Computed properties of NiAg2Al3 (P3m1)

NiAg2Al3 was derived from NiAg2In3 (P3m1; itself made from Ag by substitution) by replacing In by Al.

r2SCAN: meta-GGA DFT (VASP), gave the structure
MACE-MPA-0: machine-learned potential, relaxed for itself
optPBE-vdW: plane-wave DFT (VASP), relaxed for itself

Computing times, on virtual CPUs of a shared Intel Xeon server
Method | k-points | One run
r2SCAN (VASP) | 13×13×3 | not given
optPBE-vdW (VASP) | 13×13×3 | not given
SCAN (VASP) | 13×13×3 | not given
MACE-MPA-0 | n/a | under 1 s on 1 CPU
PBEsol+DMFT (w2dynamics) | 16×16×4 | 7.5 min on 8 CPUs
One run is the wall time to compute the 6-atom cell from scratch, at fixed geometry with those k-points, plus any analysis of its bands, orbitals and charges, which differs between methods. DMFT's k-points and times are for primitive cells, which can have fewer atoms, and one run covers its bands and all the iterations of its loop.

The properties listed below are for a state with no moment on Ni. optPBE-vdW is a nonlocal van der Waals functional whose exchange was fitted to molecular dimers. The density of states is a broadened average over interpolated bands, and can be 20% or more from the value at the Fermi level itself.

data_NiAg2Al3
_symmetry_space_group_name_H-M 'P3m1'
_symmetry_Int_Tables_number 156
_cell_length_a 2.853
_cell_length_b 2.853
_cell_length_c 12.934
_cell_angle_alpha 90
_cell_angle_beta 90
_cell_angle_gamma 120
loop_
_atom_site_label
_atom_site_fract_x
_atom_site_fract_y
_atom_site_fract_z
Ni1 0.3333 0.6667 0.9028
Ag1 0 0 0.0709
Ag2 0 0 0.4186
Al1 0.3333 0.6667 0.2425
Al2 0.3333 0.6667 0.5951
Al3 0 0 0.7701

Property | Method and value
Formation energy (eV/atom) | r2SCAN gives −0.031, MACE-MPA-0 gives −0.067, optPBE-vdW gives −0.050
Volume per atom (Å³) | r2SCAN gives 15.20, MACE-MPA-0 gives 15.57, optPBE-vdW gives 15.93
Bulk modulus (GPa) | MACE-MPA-0 gives 90
Density of states at E_F (states/eV per atom) | r2SCAN gives 0.37, optPBE-vdW gives 0.40

It has no band gap in r2SCAN. RPA@r2SCAN in the program VASP has no result, as it didn't converge within the allowed steps. Dynamical mean-field theory (PBEsol+DMFT in w2dynamics; U = 8.5 eV and J = 0.93 eV on Ni d) describes the paramagnet at 600 K. Such results depend on U and J. The paramagnet is a Fermi liquid. It has a mass enhancement of 1.2 and no large unscreened d moment.

At 0 K, MACE-MPA-0 finds no imaginary vibration in a supercell of 24 atoms.